Relaxed structures: Ni

Films of Ni with (111) faces were cut to different thicknesses. Each has the bulk's composition, and bare surfaces. The in-plane lattice was held at the bulk's, and all atoms relaxed.

The (111) surface of Ni (Fm-3m), 5.9 Å film, spin-polarized, relaxed in LDA (VASP):
3
Lattice="2.4224 0 0 -1.2112 2.0979 0 0 0 16.9558" pbc="T T F"
Ni 0 1.399 6.527
Ni 1.211 0.699 8.478
Ni 0 0 10.429

The (111) surface of Ni (Fm-3m), 9.9 Å film, spin-polarized, relaxed in LDA (VASP):
5
Lattice="2.4224 0 0 -1.2112 2.0979 0 0 0 20.9116" pbc="T T F"
Ni 0 1.399 6.527
Ni 1.211 0.699 8.481
Ni 0 0 10.456
Ni 0 1.399 12.431
Ni 1.211 0.699 14.385

The (111) surface of Ni (Fm-3m), 13.8 Å film, spin-polarized, relaxed in LDA (VASP):
7
Lattice="2.4224 0 0 -1.2112 2.0979 0 0 0 24.8674" pbc="T T F"
Ni 0 1.399 6.525
Ni 1.211 0.699 8.479
Ni 0 0 10.454
Ni 0 1.399 12.434
Ni 1.211 0.699 14.413
Ni 0 0 16.389
Ni 0 1.399 18.342

The (111) surface of Ni (Fm-3m), 17.8 Å film, spin-polarized, relaxed in LDA (VASP):
9
Lattice="2.4224 0 0 -1.2112 2.0979 0 0 0 28.8232" pbc="T T F"
Ni 0 1.399 6.528
Ni 1.211 0.699 8.481
Ni 0 0 10.455
Ni 0 1.399 12.433
Ni 1.211 0.699 14.412
Ni 0 0 16.39
Ni 0 1.399 18.368
Ni 1.211 0.699 20.343
Ni 0 0 22.296
